Relaxed structures: BaAgSeF

Films of BaAgSeF with (100) faces were cut to different thicknesses. Each has the bulk's composition, and bare surfaces. The in-plane lattice was held at the bulk's, and all atoms relaxed.

BaAgSeF (P4/nmm), relaxed in HSE06:
{"group": "P4/nmm", "origin": 2, "cell": {"a": 4.363, "c": 9.518}, "sites": [["Ag", "2a", 0.25, 0.75, 0], ["Ba", "2c", 0.25, 0.25, 0.6585], ["F", "2b", 0.25, 0.75, 0.5], ["Se", "2c", 0.25, 0.25, 0.1803]]}

The (100) surface of BaAgSeF (P4/nmm), 4.3 Å film, relaxed in HSE06:
8
Lattice="4.3639 0 0 0 9.5154 0 0 0 15.1512" pbc="T T F"
Se 2.182 8.195 6.112
Ag 0 0.063 6.61
F 0 4.209 6.643
Ba 2.182 3.055 7.347
Ba 0 6.46 7.804
F 2.182 5.307 8.508
Ag 2.182 9.452 8.541
Se 0 1.32 9.039

The (100) surface of BaAgSeF (P4/nmm), 4.3 Å film, relaxed in PBEsol:
8
Lattice="4.3024 0 0 0 9.2812 0 0 0 15.1512" pbc="T T F"
Se 2.151 7.972 6.089
F 0 4.151 6.626
Ag 0 0.035 6.671
Ba 2.151 2.967 7.237
Ba 0 6.314 7.914
F 2.151 5.13 8.525
Ag 2.151 9.247 8.48
Se 0 1.309 9.062

The (100) surface of BaAgSeF (P4/nmm), 4.3 Å film, relaxed in r2SCAN:
8
Lattice="4.3571 0 0 0 9.4731 0 0 0 15.1512" pbc="T T F"
Se 2.179 8.118 6.106
F 0 4.234 6.629
Ag 0 0.029 6.659
Ba 2.179 3.043 7.246
Ba 0 6.43 7.905
F 2.179 5.239 8.522
Ag 2.179 9.444 8.492
Se 0 1.356 9.046

The (100) surface of BaAgSeF (P4/nmm), 6.5 Å film, relaxed in HSE06:
12
Lattice="4.3639 0 0 0 9.5154 0 0 0 17.3024" pbc="T T F"
Se 2.182 8.023 6.353
F 0 4.515 6.451
Ba 2.182 3.314 6.613
Ag 0 9.337 6.749
Se 0 1.898 8.651
F 2.182 4.847 8.651
Ba 0 6.375 8.651
Ag 2.182 9.367 8.651
Ag 0 9.337 10.553
Ba 2.182 3.314 10.689
F 0 4.515 10.852
Se 2.182 8.023 10.95

The (100) surface of BaAgSeF (P4/nmm), 6.5 Å film, relaxed in PBEsol:
12
Lattice="4.3024 0 0 0 9.2812 0 0 0 17.3024" pbc="T T F"
Se 2.151 7.936 6.27
F 0 4.411 6.495
Ba 2.151 3.147 6.613
Ag 0 9.191 6.855
Se 0 1.897 8.651
F 2.151 4.702 8.651
Ba 0 6.156 8.651
Ag 2.151 8.946 8.651
Ag 0 9.191 10.447
Ba 2.151 3.147 10.69
F 0 4.411 10.807
Se 2.151 7.936 11.033

The (100) surface of BaAgSeF (P4/nmm), 6.5 Å film, relaxed in r2SCAN:
12
Lattice="4.3571 0 0 0 9.4731 0 0 0 17.3024" pbc="T T F"
Se 2.179 8.025 6.298
F 0 4.521 6.489
Ba 2.179 3.274 6.597
Ag 0 9.332 6.83
Se 0 1.924 8.651
F 2.179 4.81 8.651
Ba 0 6.302 8.651
Ag 2.179 9.2 8.651
Ag 0 9.332 10.473
Ba 2.179 3.274 10.705
F 0 4.521 10.813
Se 2.179 8.025 11.004

The (100) surface of BaAgSeF (P4/nmm), 8.6 Å film, relaxed in HSE06:
16
Lattice="4.3639 0 0 0 9.5154 0 0 0 19.4537" pbc="T T F"
F 0 4.35 6.404
Se 2.182 8.022 6.39
Ba 2.182 3.105 6.667
Ag 0 9.322 6.808
Ba 0 6.209 8.411
F 2.182 4.725 8.594
Se 0 1.824 8.702
Ag 2.182 9.442 8.719
Ag 0 0.073 10.735
Se 2.182 7.691 10.752
F 0 4.79 10.859
Ba 2.182 3.306 11.043
Ag 2.182 0.193 12.645
Ba 0 6.41 12.787
F 2.182 5.165 13.049
Se 0 1.493 13.063

The (100) surface of BaAgSeF (P4/nmm), 8.6 Å film, relaxed in PBEsol:
16
Lattice="4.3024 0 0 0 9.2812 0 0 0 19.4537" pbc="T T F"
Se 2.151 8.023 6.345
F 0 4.2 6.399
Ba 2.151 2.913 6.667
Ag 0 9.198 6.982
Ba 0 6.037 8.374
F 2.151 4.596 8.553
Se 0 1.891 8.818
Ag 2.151 9.236 8.785
Se 2.151 7.39 10.636
Ag 0 0.045 10.668
F 0 4.686 10.901
Ba 2.151 3.244 11.079
Ag 2.151 0.083 12.472
Ba 0 6.368 12.786
Se 0 1.258 13.109
F 2.151 5.081 13.055

The (100) surface of BaAgSeF (P4/nmm), 8.6 Å film, relaxed in r2SCAN:
16
Lattice="4.3571 0 0 0 9.4731 0 0 0 19.4537" pbc="T T F"
F 0 4.314 6.389
Se 2.179 8.075 6.362
Ba 2.179 3.033 6.639
Ag 0 9.324 6.928
Ba 0 6.151 8.389
F 2.179 4.684 8.571
Se 0 1.891 8.756
Ag 2.179 9.407 8.761
Ag 0 0.066 10.692
Se 2.179 7.582 10.698
F 0 4.789 10.883
Ba 2.179 3.322 11.064
Ag 2.179 0.15 12.525
Ba 0 6.44 12.815
Se 0 1.398 13.092
F 2.179 5.159 13.065
